Na2ZnO2 (Ibam)

This crystal was derived from Na2ZnS2 (Ibam) by replacing S by O.

The geometry is from PBE (VASP, 520 eV cutoff) under symmetry constraints. Single-point runs followed with the hybrid HSE06@PBE (GPAW). Values from the machine-learned potential MACE-MPA-0 follow a separate relaxation.

Computing times, on virtual CPUs of a shared server
Method | k-points | One run
PBE (VASP) | 5×5×5 | not given
r2SCAN (Quantum ESPRESSO) | 5×5×5 | 6 min on 8 CPUs
HSE06@PBE (GPAW) | 3×3×3 | not given
MACE-MPA-0 | n/a | under 1 s on 1 CPU
One run is the wall time to compute the 10-atom cell from scratch, at fixed geometry with those k-points, plus any analysis of its bands, orbitals and charges, which differs between methods.

A machine-learned potential finds that this structure, once disturbed, distorts and gains at least 20 meV per atom.

The crystal is orthorhombic (Ibam). Its primitive cell in POSCAR format:
Na2ZnO2
1.0
-2.831 4.4823 2.7205
2.831 -4.4823 2.7205
2.831 4.4823 -2.7205
Na O Zn
4 4 2
Direct
0.1518 0.384 0.5358
0.8482 0.616 0.4642
0.3482 0.884 0.2322
0.6518 0.116 0.7678
0.6001 0.7129 0.3129
0.3999 0.2871 0.6871
0.8999 0.2129 0.1128
0.1001 0.7871 0.8872
0.25 0.25 0
0.75 0.75 0

Property | Method and value
Band gap (eV) | PBE gives 1.40, HSE06@PBE gives 3.02
Formation energy (eV/atom) | PBE gives −1.360, MACE-MPA-0 gives −1.467
Volume per atom (Å³) | PBE gives 13.81, MACE-MPA-0 gives 13.88
Harmonic-mean electron mass (m_e) | PBE gives 0.293
Long-wavelength refractive index | PBE gives 1.90
Highest TO phonon at Γ (cm⁻¹) | PBE gives 486, MACE-MPA-0 gives 480

In PBE the gap is direct; the valence edge is mainly O p and Zn d; the conduction edge is mainly Na s, O s and Zn s. Local-orbital LDA in the program SIESTA disagrees on the volume per atom, giving 12.58 Å³.

At 0 K, PBE finds it unstable, with imaginary vibration at the zone centre (down to 70i cm⁻¹).